Tetragonal PbPtHfO4 from first principles

PbPtHfO4 was derived from PbPdHfO4 (I4mm; itself made from La2NiO4 by substitution) by replacing Pd by Pt.

Method
Structure relaxed by rVV10 in our DFT code. Also run on that structure: the hybrid HSE06@PBE (GPAW) and SCAN (VASP).

Computing times, on virtual CPUs of a shared Intel Xeon (Granite Rapids) server
Method | k-points | One run
rVV10 (our DFT code) | 9×9×9 | 1.7 min on 1 CPU
SCAN (VASP) | 9×9×9 | not given
HSE06@PBE (GPAW) | 5×5×5 | not given
HSE06 (VASP) | 5×5×5 | not given
One run is the wall time to compute the 7-atom cell from scratch, at fixed geometry with those k-points, plus any analysis of its bands, orbitals and charges, which differs between methods.

A machine-learned potential finds that this structure, once disturbed, distorts and gains at least 383 meV per atom. The HSE06@PBE k-mesh misses a band edge, which was reached by a step of 0.27 eV along the rVV10 bands. Spin-orbit coupling is left out of the properties listed below, though the crystal holds Pb and Pt. In rVV10, the conduction edge lies off the points of symmetry and was only roughly located, which at times puts the electron mass 10% or more off. The geometry comes from the rVV10 functional, which tends to make lattice constants too large, by up to about 3%.

Structure
data_PbPtHfO4
_symmetry_space_group_name_H-M 'I4mm'
_symmetry_Int_Tables_number 107
_cell_length_a 3.774
_cell_length_b 3.774
_cell_length_c 14.484
_cell_angle_alpha 90
_cell_angle_beta 90
_cell_angle_gamma 90
loop_
_atom_site_label
_atom_site_fract_x
_atom_site_fract_y
_atom_site_fract_z
O1 0 0 0.7692
O2 0 0 0.1786
O3 0 0.5 0.0445
Pt1 0 0 0.9992
Hf1 0 0 0.6341
Pb1 0 0 0.33

Hf has 5 O at 1.96 to 2.29 Å; Pt has 4 O at 2.00 Å; Pb has 5 O at 2.19 to 2.81 Å.

Stability
At 0 K, rVV10 finds a vibration that is very soft or unstable.

Properties
Property | Method and value
Band gap (eV) | rVV10 gives 0.64, HSE06@PBE gives 1.90, SCAN gives 0.95
Formation energy (eV/atom) | rVV10 gives −1.576
Volume per atom (Å³) | rVV10 gives 14.73
Harmonic-mean electron mass (m_e) | rVV10 gives 0.366

In rVV10 the gap is indirect; the valence edge is mainly Pt d and O p.